Magnetic moments of Hg4CoO5 (C2/m)

The starting structure is that of Mg4FeO5 (C2/m), with Fe replaced by Co, and Mg replaced by Hg.

VASP relaxed the atoms and the lattice in PBE+U, with PBE PAW potentials (O, Co, Hg), a 520 eV cutoff, Gaussian smearing of 0.05 eV, U = 3.32 eV on Co d and 8×8×2 k-points along the computed cell's own vectors. r2SCAN was run once at that geometry, with no U, from the same starting spins. The spins are collinear and spin–orbit coupling is left out, so no moment has an orbital part. An atom's moment is the part within a sphere round it, so the atoms' moments needn't add up to the cell's. In a test, such moments on V to Ni lay typically 0.2 to 0.4 μB from measured ordered moments. In a test, a search of spin orders like the one below ended with antiparallel spins for three in four known antiferromagnets, and with parallel ones for seven in eight ferromagnets.

Computing times, on virtual CPUs of a shared Intel Xeon server
Method | k-points | Work | Runs | Total CPU time
PBE+U (VASP) | 8×8×2 | 1 cell of 10 atoms, relaxed | 15 | 15 h
r2SCAN (VASP) | 8×8×2 | 1 cell of 10 atoms, fixed geometry | 1 | 34 min
A total includes any relaxation, mostly from another method's geometry, and further runs for band edges, spin states, other properties or references, whose cells and meshes can differ.

A machine-learned potential finds that the relaxed structure, once disturbed, distorts and gains about 29 meV per atom or more. The atoms moved far, or the cell changed much in shape, as it relaxed. So its bonds may not be those of the starting structure. In a metal, r2SCAN tends to overstate moments. The PBE+U formation energy is against the pure elements, each relaxed by the same method but with no U on Co. It includes the fitted corrections of Wang et al. (2021) that the Materials Project uses: −0.687 eV for each O and −1.638 eV for each Co. In a test on known compounds, such values lay typically 0.05 eV per atom from measured enthalpies, and over 0.18 in one case of ten. It doesn't show whether the crystal is stable against other compounds.

The crystal is monoclinic, C2/m (No. 12), with a = 6.012 Å, b = 3.395 Å, c = 15.598 Å, β = 98.1°. These and the sites are of the conventional cell, and the computed one has 10 atoms.

Element | Site | Position | Spin moment in PBE+U (μB) | Spin moment in r2SCAN (μB)
O | 2d | 0, 1/2, 1/2 | −0.03 | −0.01
O | 4i | 0.1822, 0, 0.0628 | 0.08 | 0.12
O | 4i | 0.1331, 0, 0.3192 | −0.01 | 0.00
Co | 2b | 0, 1/2, 0 | 2.74 | 2.73
Hg | 4i | 0.1662, 0, 0.1918 | 0.01 | 0.00
Hg | 4i | 0.1835, 0, 0.5942 | 0.00 | 0.00

Net spin moment of the 10-atom cell: PBE+U gives 2.92 μB, r2SCAN gives 3.02 μB
Formation energy: PBE+U gives −0.662 eV/atom
Volume: PBE+U gives 15.76 Å³ per atom

In PBE+U the state given has parallel spins, and no gap or one of under 0.1 eV. Its spins started with sizes of 4 μB on Co. The crystal was first relaxed from a start with parallel spins, and two other patterns of signs were then tried at that geometry. The first state is the one given. The nearest other had antiparallel spins that cancel, and lay 1 meV per atom of Co above it. So small a difference leaves the true order open. The relaxation kept the symmetry of the atoms and their starting spins. Any distortions of under 0.02 Å were then averaged out.